Relaxed structures: Al2Cu

Films of Al2Cu with (110) faces were cut to different thicknesses. Each has the bulk's composition, and bare surfaces. The in-plane lattice was held at the bulk's, and all atoms relaxed.

The (110) surface of Al2Cu (Fm-3m), 6.1 Å film, relaxed in PBE (VASP):
9
Lattice="4.0913 0 0 0 5.786 0 0 0 17.0961" pbc="T T F"
Cu 2.046 0 6.491
Al 0 1.461 6.497
Al 0 4.325 6.497
Al 2.046 1.431 8.548
Cu 0 2.893 8.548
Al 2.046 4.355 8.548
Cu 2.046 0 10.605
Al 0 1.461 10.599
Al 0 4.325 10.599

The (110) surface of Al2Cu (Fm-3m), 8.2 Å film, relaxed in PBE (VASP):
12
Lattice="4.0913 0 0 0 5.786 0 0 0 19.1442" pbc="T T F"
Cu 2.046 0 6.445
Al 0 1.493 6.452
Al 0 4.293 6.452
Al 2.046 1.442 8.501
Al 2.046 4.344 8.501
Cu 0 2.893 8.578
Cu 2.046 0 10.566
Al 0 1.451 10.644
Al 0 4.335 10.644
Al 2.046 1.4 12.692
Cu 0 2.893 12.699
Al 2.046 4.386 12.692

The (110) surface of Al2Cu (Fm-3m), 10.2 Å film, relaxed in PBE (VASP):
15
Lattice="4.0913 0 0 0 5.786 0 0 0 21.1922" pbc="T T F"
Cu 2.046 0 6.479
Al 0 1.455 6.511
Al 0 4.331 6.511
Al 2.046 1.435 8.529
Al 2.046 4.351 8.529
Cu 0 2.893 8.571
Cu 2.046 0 10.596
Al 0 1.423 10.596
Al 0 4.363 10.596
Cu 0 2.893 12.622
Al 2.046 1.435 12.663
Al 2.046 4.351 12.663
Cu 2.046 0 14.713
Al 0 1.455 14.681
Al 0 4.331 14.681
